Relaxed structures: SnTe2

In SnTe2, one Sn atom in 10 was replaced by Sb or Bi. All runs used one cell of 30 atoms, in which the atoms and the lattice relaxed.

SnTe2 (I4/mmm), relaxed in r2SCAN+rVV10 (VASP):
{"group": "I4/mmm", "cell": {"a": 4.374, "c": 19.867}, "sites": [["Sn", "4e", 0, 0, 0.1649], ["Te", "4c", 0, 0.5, 0], ["Te", "4e", 0, 0, 0.3148]]}

SnTe2 (I4/mmm), relaxed in rev-vdW-DF2 (VASP):
{"group": "I4/mmm", "cell": {"a": 4.38, "c": 19.784}, "sites": [["Sn", "4e", 0, 0, 0.1598], ["Te", "4c", 0, 0.5, 0], ["Te", "4e", 0, 0, 0.3125]]}

Sb substituting for Sn in SnTe2 (I4/mmm), 1 in 10, relaxed in r2SCAN+rVV10 (VASP):
{"group": "I4", "cell": {"a": 9.794, "c": 19.838}, "sites": [["Sb", "2a", 0, 0, 0.3767], ["Sn", "2a", 0, 0, 0.0365], ["Sn", "8c", 0.1002, 0.3062, 0.5365], ["Sn", "8c", 0.1039, 0.2969, 0.8619], ["Te", "2a", 0, 0, 0.5189], ["Te", "2a", 0, 0, 0.8864], ["Te", "4b", 0, 0.5, 0.1984], ["Te", "8c", 0.0988, 0.8006, 0.2011], ["Te", "8c", 0.0994, 0.2973, 0.3859], ["Te", "8c", 0.1003, 0.2995, 0.0119], ["Te", "8c", 0.1004, 0.8001, 0.6988]]}

Sb substituting for Sn in SnTe2 (I4/mmm), 1 in 10, relaxed in rev-vdW-DF2 (VASP):
{"group": "I4", "cell": {"a": 9.814, "c": 19.705}, "sites": [["Sb", "2a", 0, 0, 0.9744], ["Sn", "2a", 0, 0, 0.6408], ["Sn", "8c", 0.1, 0.3066, 0.1403], ["Sn", "8c", 0.1044, 0.2966, 0.4573], ["Te", "2a", 0, 0, 0.1191], ["Te", "2a", 0, 0, 0.4873], ["Te", "4b", 0, 0.5, 0.2985], ["Te", "8c", 0.0985, 0.8008, 0.802], ["Te", "8c", 0.0992, 0.2979, 0.9868], ["Te", "8c", 0.1004, 0.8001, 0.2983], ["Te", "8c", 0.1006, 0.2992, 0.6106]]}

Bi substituting for Sn in SnTe2 (I4/mmm), 1 in 10, relaxed in r2SCAN+rVV10 (VASP):
{"group": "I4", "cell": {"a": 9.804, "c": 19.85}, "sites": [["Bi", "2a", 0, 0, 0.9688], ["Sn", "2a", 0, 0, 0.6371], ["Sn", "8c", 0.0998, 0.3044, 0.1365], ["Sn", "8c", 0.1042, 0.2961, 0.4626], ["Te", "2a", 0, 0, 0.1166], ["Te", "2a", 0, 0, 0.4871], ["Te", "4b", 0, 0.5, 0.2989], ["Te", "8c", 0.0998, 0.7997, 0.8014], ["Te", "8c", 0.0998, 0.3016, 0.9862], ["Te", "8c", 0.1, 0.8, 0.2989], ["Te", "8c", 0.1005, 0.2992, 0.6125]]}

Bi substituting for Sn in SnTe2 (I4/mmm), 1 in 10, relaxed in rev-vdW-DF2 (VASP):
{"group": "I4", "cell": {"a": 9.825, "c": 19.727}, "sites": [["Bi", "2a", 0, 0, 0.9674], ["Sn", "2a", 0, 0, 0.6413], ["Sn", "8c", 0.0998, 0.3051, 0.1401], ["Sn", "8c", 0.1048, 0.2956, 0.4582], ["Te", "2a", 0, 0, 0.1174], ["Te", "2a", 0, 0, 0.4881], ["Te", "4b", 0, 0.5, 0.2989], ["Te", "8c", 0.0995, 0.3022, 0.9871], ["Te", "8c", 0.0995, 0.8, 0.8016], ["Te", "8c", 0.1, 0.7999, 0.2987], ["Te", "8c", 0.1009, 0.2989, 0.6113]]}
